Relaxed structures: Sc3AlN4

Biaxial strain was applied to Sc3AlN4 in the (10-10) plane. Positive strain is tensile. Indices refer to the conventional cell of the ordered crystal (R-3m). On the cubic axes of the simpler crystal in which Sc and Al aren't told apart, (10-10) is of the type {211}. The atoms and the rest of the lattice relaxed, so that the only stress is the imposed one.

Sc3AlN4 (R-3m), -0.75% biaxial strain in the (10-10) plane, relaxed in PBEsol (Quantum ESPRESSO):
{"group": "C2/m", "cell": {"a": 5.384, "b": 3.073, "c": 10.134, "beta": 100.07}, "sites": [["Al", "2d", 0, 0.5, 0.5], ["N", "4i", 0.1242, 0.5, 0.8706], ["N", "4i", 0.1274, 0, 0.3881], ["Sc", "2a", 0, 0, 0], ["Sc", "4i", 0.2483, 0, 0.7408]]}

Sc3AlN4 (R-3m), +0.75% biaxial strain in the (10-10) plane, relaxed in PBEsol (Quantum ESPRESSO):
{"group": "C2/m", "cell": {"a": 5.343, "b": 3.12, "c": 10.289, "beta": 100.12}, "sites": [["Al", "2d", 0, 0.5, 0.5], ["N", "4i", 0.1228, 0.5, 0.8706], ["N", "4i", 0.1313, 0, 0.3879], ["Sc", "2a", 0, 0, 0], ["Sc", "4i", 0.2456, 0, 0.741]]}

Sc3AlN4 (R-3m), +1.5% biaxial strain in the (10-10) plane, relaxed in PBEsol (Quantum ESPRESSO):
{"group": "C2/m", "cell": {"a": 5.324, "b": 3.143, "c": 10.367, "beta": 100.18}, "sites": [["Al", "2d", 0, 0.5, 0.5], ["N", "4i", 0.122, 0.5, 0.8707], ["N", "4i", 0.1334, 0, 0.3878], ["Sc", "2a", 0, 0, 0], ["Sc", "4i", 0.2441, 0, 0.7412]]}

Sc3AlN4 (R-3m), +1.5% biaxial strain in the (10-10) plane, other dimensions held, relaxed in PBEsol (Quantum ESPRESSO):
{"group": "C2/m", "cell": {"a": 5.363, "b": 3.143, "c": 10.36, "beta": 99.94}, "sites": [["Al", "2d", 0, 0.5, 0.5], ["N", "4i", 0.1227, 0.5, 0.8707], ["N", "4i", 0.1316, 0, 0.3877], ["Sc", "2a", 0, 0, 0], ["Sc", "4i", 0.2455, 0, 0.7412]]}
